Crystal record: Y2RuMg (P4/mmm)

This crystal was derived from Y2RuAl (P4/mmm) by replacing Al by Mg.

We optimised the atoms and lattice with plane-wave r2SCAN in our DFT code, keeping the symmetry. For comparison we relaxed it with the hybrid HSE06 (our DFT code).

Computing times, on virtual CPUs of a shared Intel Xeon server
Method | k-points | One run
r2SCAN (our DFT code) | 11×11×6 | 46 s on 1 CPU
revTPSS (VASP) | 11×11×6 | not given
OFR2 (VASP) | 11×11×6 | not given
HSE06 (our DFT code) | 9×9×5 | 57 s on 4 CPUs
One run is the wall time to compute the 4-atom cell from scratch, at fixed geometry with those k-points, plus any analysis of its bands, orbitals and charges, which differs between methods.

The plasma energy is the unscreened one, from the bands' slopes on the Fermi surface, which was sampled on a fine grid of its own, and not on the k-mesh. It is not the plasmon's energy, which is shifted by transitions between bands. Among metals that have been measured, Drude fits to optical data mostly come within 10% of such values for simple and noble metals. They are up to about 40% lower for transition metals and their compounds, and lower still for strongly correlated ones. The mean over directions is a root mean square. The resistivity is only the part that phonons cause in a perfect, ordered crystal, by the Boltzmann equation with harmonic phonons and no thermal expansion. In tests, half of 74 compounds measured 1.1 to 2 times r2SCAN's value, or 1.2 to 2.1 times PBEsol's, in part from their defects. A quarter measured more, carbides often several times as much, and a few about a third less than was computed. The mean over directions is the inverse of the mean conductivity, and is near a polycrystal's value. HSE06 tends to make a metal's bands too wide and its moments too large, so a GGA is often nearer to measurement.

{"space_group": "P4/mmm (No. 123)", "abc_angstrom": [3.438, 3.438, 8.197], "angles": [90, 90, 90], "sites": [["Mg", "1d", 0.5, 0.5, 0.5], ["Y", "2g", 0, 0, 0.1998], ["Ru", "1c", 0.5, 0.5, 0]]}

Property | r2SCAN | HSE06
Formation energy (eV/atom) | −0.305 | −0.384
Volume per atom (Å³) | 24.23 | 24.19
Resistivity from phonons at 300 K (mean over directions), in μΩ cm | 20.6 | n/a
Drude plasma energy (mean over directions), in eV | 3.72 | n/a

It has no band gap in r2SCAN. It has none in HSE06 either.

At 0 K, r2SCAN finds no imaginary vibration in a supercell of 128 atoms.